Relaxed structures: ZrPCl

Biaxial strain was applied to ZrPCl in the (0001) plane. Positive strain is tensile. The atoms and the rest of the lattice relaxed, so that the only stress is the imposed one.

ZrPCl (P3m1), -1.6% biaxial strain in the (0001) plane, relaxed in PBE+D3(BJ) (VASP):
{"group": "P3m1", "cell": {"a": 3.603, "c": 5.961}, "sites": [["Cl", "1b", "1/3", "2/3", 0.7299], ["P", "1a", 0, 0, 0.2503], ["Zr", "1c", "2/3", "1/3", 0.0198]]}

ZrPCl (P3m1), -0.8% biaxial strain in the (0001) plane, relaxed in PBE+D3(BJ) (VASP):
{"group": "P3m1", "cell": {"a": 3.633, "c": 5.942}, "sites": [["Cl", "1b", "1/3", "2/3", 0.7311], ["P", "1a", 0, 0, 0.2487], ["Zr", "1c", "2/3", "1/3", 0.0202]]}

ZrPCl (P3m1), +0.8% biaxial strain in the (0001) plane, relaxed in PBE+D3(BJ) (VASP):
{"group": "P3m1", "cell": {"a": 3.691, "c": 5.9}, "sites": [["Cl", "1b", "1/3", "2/3", 0.7334], ["P", "1a", 0, 0, 0.2455], ["Zr", "1c", "2/3", "1/3", 0.0211]]}

ZrPCl (P3m1), +1.6% biaxial strain in the (0001) plane, relaxed in PBE+D3(BJ) (VASP):
{"group": "P3m1", "cell": {"a": 3.72, "c": 5.878}, "sites": [["Cl", "1b", "1/3", "2/3", 0.7345], ["P", "1a", 0, 0, 0.2439], ["Zr", "1c", "2/3", "1/3", 0.0216]]}

ZrPCl (P3m1), +1.6% biaxial strain in the (0001) plane, other dimensions held, relaxed in PBE+D3(BJ) (VASP):
{"group": "P3m1", "cell": {"a": 3.72, "c": 5.921}, "sites": [["Cl", "1b", "1/3", "2/3", 0.736], ["P", "1a", 0, 0, 0.2425], ["Zr", "1c", "2/3", "1/3", 0.0215]]}
